Relaxed structures: CdZn2S3

Hydrostatic pressure was applied to CdZn2S3. The atoms and the lattice relaxed at each pressure.

CdZn2S3 (Cc), relaxed in BEEF-vdW (VASP):
{"group": "Cc", "cell": {"a": 6.892, "b": 11.985, "c": 6.869, "beta": 109.11}, "sites": [["Cd", "4a", 0.4997, 0.4133, 0.5005], ["S", "4a", 0.3618, 0.4052, 0.1064], ["S", "4a", 0.3645, 0.2378, 0.6291], ["S", "4a", 0.3945, 0.0813, 0.1312], ["Zn", "4a", 0.0002, 0.4167, 0.9982], ["Zn", "4a", 0.4981, 0.2449, 0.9971]]}

CdZn2S3 (Cc), relaxed in LDA (SIESTA):
{"group": "Cc", "cell": {"a": 6.703, "b": 11.644, "c": 6.682, "beta": 109.17}, "sites": [["Cd", "4a", 0, 0.0866, 0.0005], ["S", "4a", 0.3628, 0.4064, 0.1076], ["S", "4a", 0.3651, 0.2387, 0.6288], ["S", "4a", 0.3929, 0.0815, 0.1307], ["Zn", "4a", 0.4986, 0.2455, 0.997], ["Zn", "4a", 0.4993, 0.0831, 0.4979]]}

CdZn2S3 (Cc), at 2 GPa, relaxed in r2SCAN (our DFT code):
{"group": "Cc", "cell": {"a": 6.727, "b": 11.707, "c": 6.698, "beta": 109.04}, "sites": [["Cd", "4a", 0.0001, 0.0868, 0.0015], ["S", "4a", 0.3616, 0.4052, 0.1063], ["S", "4a", 0.3641, 0.2374, 0.6289], ["S", "4a", 0.3949, 0.0814, 0.1311], ["Zn", "4a", 0.4985, 0.2451, 0.9968], ["Zn", "4a", 0.4996, 0.0829, 0.4978]]}

CdZn2S3 (Cc), at 2 GPa, relaxed in PBEsol (our DFT code):
{"group": "Cc", "cell": {"a": 6.68, "b": 11.618, "c": 6.655, "beta": 109.1}, "sites": [["Cd", "4a", 0.0001, 0.0868, 0.0011], ["S", "4a", 0.3619, 0.4056, 0.1066], ["S", "4a", 0.3645, 0.2378, 0.629], ["S", "4a", 0.3943, 0.0815, 0.131], ["Zn", "4a", 0.4987, 0.2453, 0.9968], ["Zn", "4a", 0.4992, 0.0829, 0.4978]]}

CdZn2S3 (Cc), at 2 GPa, relaxed in HSE06 (our DFT code):
{"group": "Cc", "cell": {"a": 6.759, "b": 11.75, "c": 6.737, "beta": 109.13}, "sites": [["Cd", "4a", 0.4999, 0.4132, 0.5005], ["S", "4a", 0.3624, 0.4062, 0.1072], ["S", "4a", 0.3651, 0.2383, 0.6289], ["S", "4a", 0.3932, 0.0816, 0.1307], ["Zn", "4a", 0.4986, 0.2456, 0.9971], ["Zn", "4a", 0.4995, 0.0829, 0.498]]}

CdZn2S3 (Cc), at 2 GPa, relaxed in LDA (SIESTA):
{"group": "Cc", "cell": {"a": 6.649, "b": 11.555, "c": 6.626, "beta": 109.13}, "sites": [["Cd", "4a", 0.0001, 0.0867, 0.0008], ["S", "4a", 0.3627, 0.4063, 0.1073], ["S", "4a", 0.3649, 0.2384, 0.6288], ["S", "4a", 0.3931, 0.0815, 0.1307], ["Zn", "4a", 0.4987, 0.2454, 0.9968], ["Zn", "4a", 0.4992, 0.083, 0.4979]]}

CdZn2S3 (Cc), at 4 GPa, relaxed in r2SCAN (our DFT code):
{"group": "Cc", "cell": {"a": 6.673, "b": 11.62, "c": 6.641, "beta": 109.0}, "sites": [["Cd", "4a", 0.0003, 0.0868, 0.0023], ["S", "4a", 0.3616, 0.405, 0.1063], ["S", "4a", 0.3637, 0.2372, 0.6287], ["S", "4a", 0.3951, 0.0813, 0.131], ["Zn", "4a", 0.4985, 0.245, 0.9964], ["Zn", "4a", 0.4995, 0.0829, 0.4977]]}

CdZn2S3 (Cc), at 4 GPa, relaxed in PBEsol (our DFT code):
{"group": "Cc", "cell": {"a": 6.627, "b": 11.532, "c": 6.6, "beta": 109.07}, "sites": [["Cd", "4a", 0.0002, 0.0867, 0.0018], ["S", "4a", 0.3619, 0.4054, 0.1066], ["S", "4a", 0.3642, 0.2376, 0.6288], ["S", "4a", 0.3945, 0.0814, 0.131], ["Zn", "4a", 0.4988, 0.2451, 0.9965], ["Zn", "4a", 0.4992, 0.0829, 0.4977]]}

CdZn2S3 (Cc), at 4 GPa, relaxed in HSE06 (our DFT code):
{"group": "Cc", "cell": {"a": 6.703, "b": 11.659, "c": 6.679, "beta": 109.1}, "sites": [["Cd", "4a", 0.5, 0.4132, 0.5011], ["S", "4a", 0.3624, 0.406, 0.1072], ["S", "4a", 0.3648, 0.2381, 0.6288], ["S", "4a", 0.3935, 0.0816, 0.1307], ["Zn", "4a", 0.4987, 0.2454, 0.9968], ["Zn", "4a", 0.4994, 0.0829, 0.4978]]}

CdZn2S3 (Cc), at 4 GPa, relaxed in LDA (SIESTA):
{"group": "Cc", "cell": {"a": 6.601, "b": 11.476, "c": 6.575, "beta": 109.11}, "sites": [["Cd", "4a", 0.0003, 0.0868, 0.0014], ["S", "4a", 0.3627, 0.4062, 0.1073], ["S", "4a", 0.3645, 0.2381, 0.6286], ["S", "4a", 0.3934, 0.0816, 0.1307], ["Zn", "4a", 0.4987, 0.2455, 0.9965], ["Zn", "4a", 0.4992, 0.0829, 0.4978]]}

CdZn2S3 (Cc), at 8 GPa, relaxed in r2SCAN (our DFT code):
{"group": "Cc", "cell": {"a": 6.581, "b": 11.474, "c": 6.54, "beta": 108.92}, "sites": [["Cd", "4a", 0.0006, 0.0867, 0.004], ["S", "4a", 0.3617, 0.4045, 0.1066], ["S", "4a", 0.3629, 0.2368, 0.628], ["S", "4a", 0.3955, 0.0812, 0.1308], ["Zn", "4a", 0.4984, 0.2447, 0.9956], ["Zn", "4a", 0.4996, 0.0829, 0.4974]]}

CdZn2S3 (Cc), at 8 GPa, relaxed in PBEsol (our DFT code):
{"group": "Cc", "cell": {"a": 6.537, "b": 11.388, "c": 6.502, "beta": 109.0}, "sites": [["Cd", "4a", 0.0005, 0.0867, 0.0033], ["S", "4a", 0.362, 0.4049, 0.1068], ["S", "4a", 0.3634, 0.2372, 0.6282], ["S", "4a", 0.3949, 0.0813, 0.1308], ["Zn", "4a", 0.4986, 0.2448, 0.9958], ["Zn", "4a", 0.4992, 0.0828, 0.4975]]}

CdZn2S3 (Cc), at 8 GPa, relaxed in BEEF-vdW (VASP):
{"group": "Cc", "cell": {"a": 6.657, "b": 11.599, "c": 6.618, "beta": 108.95}, "sites": [["Cd", "4a", 0.0008, 0.0874, 0.0035], ["S", "4a", 0.3617, 0.4053, 0.1066], ["S", "4a", 0.3629, 0.2364, 0.628], ["S", "4a", 0.3956, 0.0819, 0.1311], ["Zn", "4a", 0.4981, 0.2457, 0.9954], ["Zn", "4a", 0.4996, 0.0822, 0.4978]]}

CdZn2S3 (Cc), at 8 GPa, relaxed in HSE06 (our DFT code):
{"group": "Cc", "cell": {"a": 6.608, "b": 11.505, "c": 6.577, "beta": 109.03}, "sites": [["Cd", "4a", 0.0003, 0.0868, 0.0024], ["S", "4a", 0.3625, 0.4057, 0.1072], ["S", "4a", 0.3641, 0.2377, 0.6283], ["S", "4a", 0.3939, 0.0815, 0.1306], ["Zn", "4a", 0.4987, 0.2452, 0.9962], ["Zn", "4a", 0.4993, 0.0828, 0.4976]]}

CdZn2S3 (Cc), at 8 GPa, relaxed in LDA (SIESTA):
{"group": "Cc", "cell": {"a": 6.518, "b": 11.338, "c": 6.484, "beta": 109.07}, "sites": [["Cd", "4a", 0.0006, 0.0871, 0.003], ["S", "4a", 0.3628, 0.406, 0.1076], ["S", "4a", 0.3637, 0.2374, 0.628], ["S", "4a", 0.3939, 0.0817, 0.1305], ["Zn", "4a", 0.4984, 0.2455, 0.9958], ["Zn", "4a", 0.4993, 0.0826, 0.4975]]}
